Relaxed structures: RhCo2

The amount of Au in RhCo2 was varied, by putting it in place of one Co atom (site 3 of 5) in cells of 36 and 12 atoms. In each cell the atoms and the lattice relaxed.

Au substituting for Co (site 3 of 5) in RhCo2 (P-6m2), 4.17% Au, spin-polarized, relaxed in PBE (GPAW):
{"group": "P31m", "cell": {"a": 4.558, "c": 25.035}, "sites": [["Au", "1a", 0, 0, 0.2489], ["Co", "1a", 0, 0, 0.4239], ["Co", "1a", 0, 0, 0.5807], ["Co", "1a", 0, 0, 0.7505], ["Co", "2b", "1/3", "2/3", 0.2486], ["Co", "2b", "1/3", "2/3", 0.4241], ["Co", "2b", "1/3", "2/3", 0.5805], ["Co", "2b", "1/3", "2/3", 0.7505], ["Co", "3c", 0, 0.6515, 0.1671], ["Co", "3c", 0, 0.6665, 0.8277], ["Co", "3c", 0, 0.6672, 0.5025], ["Co", "3c", 0, 0.6682, 0.9976], ["Rh", "1a", 0, 0, 0.0829], ["Rh", "1a", 0, 0, 0.9128], ["Rh", "2b", "1/3", "2/3", 0.0822], ["Rh", "2b", "1/3", "2/3", 0.9133], ["Rh", "3c", 0, 0.6623, 0.3404], ["Rh", "3c", 0, 0.6666, 0.6653]]}

Au substituting for Co (site 3 of 5) in RhCo2 (P-6m2), 12.5% Au, spin-polarized, relaxed in PBE (GPAW):
12
Lattice="2.6617 0 0 -1.3308 2.3051 0 0 0 25.3898" pbc="T T T"
Rh 1.331 0.768 1.924
Co 0 1.537 3.992
Au 1.331 0.768 6.323
Rh 0 1.537 8.879
Co 1.331 0.768 10.932
Co 0 1.537 12.885
Co 1.331 0.768 14.829
Rh 0 1.537 16.936
Co 1.331 0.768 19.057
Co 0 1.537 20.976
Rh 1.331 0.768 23.099
Co 0 1.537 25.203
